Ti4SiSn (P-6m2)

This crystal was derived from Ti4GaSn (P-6m2) by replacing Ga by Si.

Method
r2SCAN: meta-GGA DFT (our DFT code), gave the structure
PBEsol: plane-wave DFT (our DFT code), relaxed for itself
MACE-MPA-0: machine-learned potential, relaxed for itself

Computing times, on virtual CPUs of a shared Intel Xeon server
Method | k-points | One run
r2SCAN (our DFT code) | 9×9×6 | 82 s on 1 CPU
r2SCAN (VASP) | 9×9×6 | not given
PBEsol (our DFT code) | 9×9×6 | 59 s on 1 CPU
v2-sregTM (VASP) | 9×9×6 | not given
r2SCAN (our DFT code, second run) | 9×9×6 | 46 s on 1 CPU
HSE06 (our DFT code) | 9×9×6 | 92 s on 6 CPUs
MACE-MPA-0 | n/a | under 1 s on 1 CPU
One run is the wall time to compute the 6-atom cell from scratch, at fixed geometry with those k-points, plus any analysis of its bands, orbitals and charges, which differs between methods.

Structure
data_Ti4SiSn
_symmetry_space_group_name_H-M 'P-6m2'
_symmetry_Int_Tables_number 187
_cell_length_a 4.585
_cell_length_b 4.585
_cell_length_c 5.47
_cell_angle_alpha 90
_cell_angle_beta 90
_cell_angle_gamma 120
loop_
_atom_site_label
_atom_site_fract_x
_atom_site_fract_y
_atom_site_fract_z
Ti1 0 0 0
Ti2 0.3333 0.6667 0.5
Ti3 0.6667 0.3333 0.2582
Si1 0 0 0.5
Sn1 0.3333 0.6667 0

Stability
At 0 K, MACE-MPA-0 finds no imaginary vibration in a supercell of 48 atoms.

Properties
Formation energy (eV/atom): r2SCAN gives −0.467, PBEsol gives −0.499, MACE-MPA-0 gives −0.435
Volume per atom (Å³): r2SCAN gives 16.60, PBEsol gives 16.22, MACE-MPA-0 gives 16.73
Bulk modulus (GPa): MACE-MPA-0 gives 151

It has no band gap in r2SCAN.